Relaxed structures: Ti2Co7

In Ti2Co7, every Co atom was replaced by Fe, Ni or Cu. Each began in the structure of Ti2Co7, and the atoms and the lattice relaxed within its symmetry.

Ti2Fe7 (Fmmm), spin-polarized, relaxed in r2SCAN (doubtful):
{"group": "Fmmm", "cell": {"a": 4.62, "b": 8.301, "c": 12.102}, "sites": [["Fe", "4b", 0, 0, 0.5], ["Fe", "8e", 0.25, 0.25, 0], ["Fe", "16m", 0, 0.1636, 0.3257], ["Ti", "8i", 0, 0, 0.127]]}

Ti2Cu7 (Fmmm), relaxed in r2SCAN:
{"group": "Fmmm", "cell": {"a": 4.571, "b": 8.24, "c": 12.083}, "sites": [["Cu", "4a", 0, 0, 0], ["Cu", "8e", 0.25, 0.25, 0], ["Cu", "16m", 0, 0.1559, 0.1772], ["Ti", "8i", 0, 0, 0.3711]]}

Ti2Cu7 (Fmmm), held on the lattice of Ti2Co7, relaxed in PBEsol:
{"group": "Fmmm", "cell": {"a": 4.385, "b": 8.112, "c": 11.578}, "sites": [["Cu", "4a", 0, 0, 0], ["Cu", "8e", 0.25, 0.25, 0], ["Cu", "16m", 0, 0.1546, 0.1785], ["Ti", "8i", 0, 0, 0.3722]]}

Ti2Cu7 (Fmmm), held on the lattice of Ti2Co7, relaxed in r2SCAN:
{"group": "Fmmm", "cell": {"a": 4.443, "b": 8.278, "c": 11.73}, "sites": [["Cu", "4a", 0, 0, 0], ["Cu", "8e", 0.25, 0.25, 0], ["Cu", "16m", 0, 0.1549, 0.1784], ["Ti", "8i", 0, 0, 0.3718]]}
